Relaxed structures: HfAg

In HfAg, every Ag atom was replaced by Zn or Cd. Each began in the structure of HfAg, and the atoms and the lattice relaxed within its symmetry.

HfAg (P4/nmm), relaxed in PBEsol (VASP):
{"group": "P4/nmm", "origin": 2, "cell": {"a": 3.391, "c": 6.519}, "sites": [["Ag", "2c", 0.25, 0.25, 0.3851], ["Hf", "2c", 0.25, 0.25, 0.8584]]}

HfAg (P4/nmm), relaxed in vdW-DF2 (VASP):
{"group": "P4/nmm", "origin": 2, "cell": {"a": 3.5, "c": 6.89}, "sites": [["Ag", "2c", 0.25, 0.25, 0.3803], ["Hf", "2c", 0.25, 0.25, 0.8636]]}

HfAg (P4/nmm), relaxed in LDA (SIESTA):
{"group": "P4/nmm", "origin": 2, "cell": {"a": 3.35, "c": 6.465}, "sites": [["Ag", "2c", 0.25, 0.25, 0.3847], ["Hf", "2c", 0.25, 0.25, 0.859]]}

HfZn (P4/nmm), relaxed in PBEsol (VASP):
{"group": "P4/nmm", "origin": 2, "cell": {"a": 3.009, "c": 7.748}, "sites": [["Hf", "2c", 0.25, 0.25, 0.8561], ["Zn", "2c", 0.25, 0.25, 0.4022]]}

HfZn (P4/nmm), relaxed in LDA (SIESTA):
{"group": "P4/nmm", "origin": 2, "cell": {"a": 2.965, "c": 7.564}, "sites": [["Hf", "2c", 0.25, 0.25, 0.8537], ["Zn", "2c", 0.25, 0.25, 0.4055]]}

HfCd (P4/nmm), relaxed in PBEsol (VASP):
{"group": "P4/nmm", "origin": 2, "cell": {"a": 3.032, "c": 8.973}, "sites": [["Cd", "2c", 0.25, 0.25, 0.3777], ["Hf", "2c", 0.25, 0.25, 0.8797]]}

HfCd (P4/nmm), relaxed in vdW-DF2 (VASP):
{"group": "P4/nmm", "origin": 2, "cell": {"a": 3.139, "c": 9.598}, "sites": [["Cd", "2c", 0.25, 0.25, 0.3711], ["Hf", "2c", 0.25, 0.25, 0.887]]}

HfCd (P4/nmm), held on the lattice of HfAg, relaxed in PBEsol (VASP):
{"group": "P4/nmm", "origin": 2, "cell": {"a": 3.391, "c": 6.519}, "sites": [["Cd", "2c", 0.25, 0.25, 0.3848], ["Hf", "2c", 0.25, 0.25, 0.8728]]}

HfCd (P4/nmm), held on the lattice of HfAg, relaxed in r2SCAN (VASP):
{"group": "P4/nmm", "origin": 2, "cell": {"a": 3.415, "c": 6.592}, "sites": [["Cd", "2c", 0.25, 0.25, 0.3853], ["Hf", "2c", 0.25, 0.25, 0.8733]]}

HfCd (P4/nmm), held on the lattice of HfAg, relaxed in LDA (SIESTA):
{"group": "P4/nmm", "origin": 2, "cell": {"a": 3.35, "c": 6.464}, "sites": [["Cd", "2c", 0.25, 0.25, 0.3846], ["Hf", "2c", 0.25, 0.25, 0.8734]]}
